Relaxed structures: CrTiWN3

In CrTiWN3, every Ti atom was replaced by Zr, Nb or Hf. Each began in the structure of CrTiWN3, and the atoms and the lattice relaxed within its symmetry.

CrTiWN3 (P3m1), relaxed in r2SCAN (our DFT code):
{"group": "P3m1", "cell": {"a": 2.817, "c": 8.14}, "sites": [["Cr", "1a", 0, 0, 0.5049], ["N", "1c", "2/3", "1/3", 0.0062], ["N", "1c", "2/3", "1/3", 0.3396], ["N", "1c", "2/3", "1/3", 0.6531], ["Ti", "1a", 0, 0, 0.8244], ["W", "1a", 0, 0, 0.1719]]}

CrTiWN3 (P3m1), relaxed in optB88-vdW (VASP):
{"group": "P3m1", "cell": {"a": 2.833, "c": 8.183}, "sites": [["Cr", "1a", 0, 0, 0.505], ["N", "1c", "2/3", "1/3", 0.0047], ["N", "1c", "2/3", "1/3", 0.3402], ["N", "1c", "2/3", "1/3", 0.6539], ["Ti", "1a", 0, 0, 0.8245], ["W", "1a", 0, 0, 0.1717]]}

CrTiWN3 (P3m1), relaxed in r2SCAN+rVV10 (our DFT code):
{"group": "P3m1", "cell": {"a": 2.811, "c": 8.127}, "sites": [["Cr", "1a", 0, 0, 0.5048], ["N", "1c", "2/3", "1/3", 0.0058], ["N", "1c", "2/3", "1/3", 0.34], ["N", "1c", "2/3", "1/3", 0.6531], ["Ti", "1a", 0, 0, 0.8245], ["W", "1a", 0, 0, 0.1718]]}

CrTiWN3 (P3m1), relaxed in TM (VASP):
{"group": "P3m1", "cell": {"a": 2.818, "c": 8.163}, "sites": [["Cr", "1a", 0, 0, 0.5046], ["N", "1c", "2/3", "1/3", 0.0048], ["N", "1c", "2/3", "1/3", 0.3408], ["N", "1c", "2/3", "1/3", 0.6535], ["Ti", "1a", 0, 0, 0.8244], ["W", "1a", 0, 0, 0.1719]]}

CrTiWN3 (P3m1), relaxed in HSE06 (our DFT code):
{"group": "P3m1", "cell": {"a": 2.803, "c": 8.081}, "sites": [["Cr", "1a", 0, 0, 0.5049], ["N", "1c", "2/3", "1/3", 0.0064], ["N", "1c", "2/3", "1/3", 0.3405], ["N", "1c", "2/3", "1/3", 0.6531], ["Ti", "1a", 0, 0, 0.8231], ["W", "1a", 0, 0, 0.172]]}

CrZrWN3 (P3m1), unstable to distortion according to a learned potential, relaxed in PBEsol (our DFT code):
{"group": "P3m1", "cell": {"a": 2.868, "c": 8.422}, "sites": [["Cr", "1a", 0, 0, 0.4979], ["N", "1c", "2/3", "1/3", 0.0234], ["N", "1c", "2/3", "1/3", 0.3384], ["N", "1c", "2/3", "1/3", 0.6347], ["W", "1a", 0, 0, 0.1797], ["Zr", "1a", 0, 0, 0.8259]]}

CrZrWN3 (P3m1), unstable to distortion according to a learned potential, relaxed in optB88-vdW (VASP):
{"group": "P3m1", "cell": {"a": 2.903, "c": 8.507}, "sites": [["Cr", "1a", 0, 0, 0.4984], ["N", "1c", "2/3", "1/3", 0.0231], ["N", "1c", "2/3", "1/3", 0.3378], ["N", "1c", "2/3", "1/3", 0.6354], ["W", "1a", 0, 0, 0.1797], ["Zr", "1a", 0, 0, 0.8257]]}

CrZrWN3 (P3m1), unstable to distortion according to a learned potential, relaxed in r2SCAN+rVV10 (our DFT code):
{"group": "P3m1", "cell": {"a": 2.879, "c": 8.459}, "sites": [["Cr", "1a", 0, 0, 0.4978], ["N", "1c", "2/3", "1/3", 0.0245], ["N", "1c", "2/3", "1/3", 0.3379], ["N", "1c", "2/3", "1/3", 0.6342], ["W", "1a", 0, 0, 0.1799], ["Zr", "1a", 0, 0, 0.8256]]}

CrZrWN3 (P3m1), unstable to distortion according to a learned potential, relaxed in TM (VASP):
{"group": "P3m1", "cell": {"a": 2.886, "c": 8.472}, "sites": [["Cr", "1a", 0, 0, 0.4979], ["N", "1c", "2/3", "1/3", 0.0226], ["N", "1c", "2/3", "1/3", 0.3388], ["N", "1c", "2/3", "1/3", 0.6357], ["W", "1a", 0, 0, 0.1796], ["Zr", "1a", 0, 0, 0.8255]]}

CrNbWN3 (P3m1), not the ground state, unstable to distortion according to a learned potential, relaxed in optB88-vdW (VASP) (doubtful):
{"group": "P3m1", "cell": {"a": 2.872, "c": 8.33}, "sites": [["Cr", "1a", 0, 0, 0.4997], ["N", "1c", "2/3", "1/3", 0.008], ["N", "1c", "2/3", "1/3", 0.34], ["N", "1c", "2/3", "1/3", 0.6522], ["Nb", "1a", 0, 0, 0.8247], ["W", "1a", 0, 0, 0.1754]]}

CrNbWN3 (P3m1), not the ground state, unstable to distortion according to a learned potential, relaxed in r2SCAN+rVV10 (our DFT code) (doubtful):
{"group": "P3m1", "cell": {"a": 2.853, "c": 8.267}, "sites": [["Cr", "1a", 0, 0, 0.4999], ["N", "1c", "2/3", "1/3", 0.0094], ["N", "1c", "2/3", "1/3", 0.3396], ["N", "1c", "2/3", "1/3", 0.6505], ["Nb", "1a", 0, 0, 0.8247], ["W", "1a", 0, 0, 0.1758]]}

CrNbWN3 (P3m1), not the ground state, unstable to distortion according to a learned potential, relaxed in TM (VASP) (doubtful):
{"group": "P3m1", "cell": {"a": 2.856, "c": 8.297}, "sites": [["Cr", "1a", 0, 0, 0.4999], ["N", "1c", "2/3", "1/3", 0.0079], ["N", "1c", "2/3", "1/3", 0.3406], ["N", "1c", "2/3", "1/3", 0.6514], ["Nb", "1a", 0, 0, 0.8247], ["W", "1a", 0, 0, 0.1756]]}

CrHfWN3 (P3m1), unstable to distortion according to a learned potential, relaxed in r2SCAN (our DFT code):
{"group": "P3m1", "cell": {"a": 2.879, "c": 8.408}, "sites": [["Cr", "1a", 0, 0, 0.4987], ["Hf", "1a", 0, 0, 0.8254], ["N", "1c", "2/3", "1/3", 0.0202], ["N", "1c", "2/3", "1/3", 0.3379], ["N", "1c", "2/3", "1/3", 0.639], ["W", "1a", 0, 0, 0.1787]]}

CrHfWN3 (P3m1), unstable to distortion according to a learned potential, relaxed in PBEsol (our DFT code):
{"group": "P3m1", "cell": {"a": 2.863, "c": 8.368}, "sites": [["Cr", "1a", 0, 0, 0.4984], ["Hf", "1a", 0, 0, 0.8258], ["N", "1c", "2/3", "1/3", 0.0194], ["N", "1c", "2/3", "1/3", 0.3388], ["N", "1c", "2/3", "1/3", 0.6388], ["W", "1a", 0, 0, 0.1788]]}

CrHfWN3 (P3m1), unstable to distortion according to a learned potential, relaxed in optB88-vdW (VASP):
{"group": "P3m1", "cell": {"a": 2.896, "c": 8.441}, "sites": [["Cr", "1a", 0, 0, 0.499], ["Hf", "1a", 0, 0, 0.8255], ["N", "1c", "2/3", "1/3", 0.0183], ["N", "1c", "2/3", "1/3", 0.3384], ["N", "1c", "2/3", "1/3", 0.6403], ["W", "1a", 0, 0, 0.1785]]}

CrHfWN3 (P3m1), unstable to distortion according to a learned potential, relaxed in r2SCAN+rVV10 (our DFT code):
{"group": "P3m1", "cell": {"a": 2.872, "c": 8.393}, "sites": [["Cr", "1a", 0, 0, 0.4986], ["Hf", "1a", 0, 0, 0.8255], ["N", "1c", "2/3", "1/3", 0.0199], ["N", "1c", "2/3", "1/3", 0.3383], ["N", "1c", "2/3", "1/3", 0.639], ["W", "1a", 0, 0, 0.1787]]}

CrHfWN3 (P3m1), unstable to distortion according to a learned potential, relaxed in TM (VASP):
{"group": "P3m1", "cell": {"a": 2.878, "c": 8.398}, "sites": [["Cr", "1a", 0, 0, 0.4989], ["Hf", "1a", 0, 0, 0.8253], ["N", "1c", "2/3", "1/3", 0.0173], ["N", "1c", "2/3", "1/3", 0.3392], ["N", "1c", "2/3", "1/3", 0.6411], ["W", "1a", 0, 0, 0.1782]]}

CrHfWN3 (P3m1), unstable to distortion according to a learned potential, relaxed in HSE06 (our DFT code):
{"group": "P3m1", "cell": {"a": 2.87, "c": 8.354}, "sites": [["Cr", "1a", 0, 0, 0.4979], ["Hf", "1a", 0, 0, 0.8245], ["N", "1c", "2/3", "1/3", 0.0212], ["N", "1c", "2/3", "1/3", 0.3393], ["N", "1c", "2/3", "1/3", 0.6379], ["W", "1a", 0, 0, 0.1792]]}

CrHfWN3 (P3m1), held on the lattice of CrTiWN3, relaxed in r2SCAN (our DFT code):
{"group": "P3m1", "cell": {"a": 2.817, "c": 8.14}, "sites": [["Cr", "1a", 0, 0, 0.4983], ["Hf", "1a", 0, 0, 0.8252], ["N", "1c", "2/3", "1/3", 0.0171], ["N", "1c", "2/3", "1/3", 0.3411], ["N", "1c", "2/3", "1/3", 0.6399], ["W", "1a", 0, 0, 0.1784]]}

CrHfWN3 (P3m1), held on the lattice of CrTiWN3, relaxed in PBEsol (our DFT code):
{"group": "P3m1", "cell": {"a": 2.801, "c": 8.098}, "sites": [["Cr", "1a", 0, 0, 0.4981], ["Hf", "1a", 0, 0, 0.8254], ["N", "1c", "2/3", "1/3", 0.0163], ["N", "1c", "2/3", "1/3", 0.3419], ["N", "1c", "2/3", "1/3", 0.64], ["W", "1a", 0, 0, 0.1783]]}

CrHfWN3 (P3m1), held on the lattice of CrTiWN3, relaxed in optB88-vdW (VASP):
{"group": "P3m1", "cell": {"a": 2.833, "c": 8.183}, "sites": [["Cr", "1a", 0, 0, 0.4986], ["Hf", "1a", 0, 0, 0.8251], ["N", "1c", "2/3", "1/3", 0.0154], ["N", "1c", "2/3", "1/3", 0.3416], ["N", "1c", "2/3", "1/3", 0.6411], ["W", "1a", 0, 0, 0.1782]]}

CrHfWN3 (P3m1), held on the lattice of CrTiWN3, relaxed in r2SCAN+rVV10 (our DFT code):
{"group": "P3m1", "cell": {"a": 2.811, "c": 8.127}, "sites": [["Cr", "1a", 0, 0, 0.4982], ["Hf", "1a", 0, 0, 0.8253], ["N", "1c", "2/3", "1/3", 0.0168], ["N", "1c", "2/3", "1/3", 0.3414], ["N", "1c", "2/3", "1/3", 0.64], ["W", "1a", 0, 0, 0.1783]]}

CrHfWN3 (P3m1), held on the lattice of CrTiWN3, relaxed in TM (VASP):
{"group": "P3m1", "cell": {"a": 2.818, "c": 8.163}, "sites": [["Cr", "1a", 0, 0, 0.4985], ["Hf", "1a", 0, 0, 0.8251], ["N", "1c", "2/3", "1/3", 0.0149], ["N", "1c", "2/3", "1/3", 0.3419], ["N", "1c", "2/3", "1/3", 0.6417], ["W", "1a", 0, 0, 0.1779]]}
